Trigonal ZnSn4Se5 from first principles

This crystal was modelled from MgSn4Se5 (R-3m) by replacing Mg by Zn.

Method
VASP relaxed the cell in r2SCAN, with PBE PAW potentials (Zn, Se, Sn_d), a 450 eV cutoff, Gaussian smearing of 0.1 eV. A copy was also relaxed with PBEsol (VASP) and the machine-learned potential PET-OMat-S.

Computing times, on virtual CPUs of a shared Intel Xeon server
Method | k-points | One run
r2SCAN (VASP) | 8×8×8 | 3.3 min on 16 CPUs
PBEsol (VASP) | 8×8×8 | 3.4 min on 2 CPUs
HSE06 (VASP) | 5×5×5 | 90 min on 16 CPUs
PET-OMat-S | n/a | under 1 s on 1 CPU
One run is the wall time to compute the 10-atom cell from scratch, at fixed geometry with those k-points, plus any analysis of its bands, orbitals and charges, which differs between methods.

A machine-learned potential finds that this structure, once disturbed, distorts and gains at least 47 meV per atom. The density of states is a broadened average over interpolated bands, and can be 20% or more from the value at the Fermi level itself.

Structure
The crystal is trigonal (R-3m). Its primitive cell in extended XYZ format, in Å:
10
Lattice="4.1601 0 0 -2.08 -3.6028 0 0 2.4018 -17.0026" pbc="T T T"
Zn 0 0 0
Se 2.08 1.201 -8.501
Se 2.08 -1.201 -12.054
Se 0 0 -4.949
Se 2.08 -1.201 -1.382
Se 0 0 -15.621
Sn 2.08 -1.201 -6.723
Sn 0 0 -10.279
Sn 2.08 1.201 -13.824
Sn 0 -2.402 -3.178

Stability
At 0 K, PET-OMat-S finds it unstable against strain.

Properties
Property | r2SCAN | PBEsol | PET-OMat-S
Formation energy (eV/atom) | −0.405 | −0.416 | −0.417
Volume per atom (Å³) | 25.48 | 24.66 | 25.99
Density of states at E_F (states/eV per atom) | 0.04 | 0.07 | n/a

It has no band gap in r2SCAN.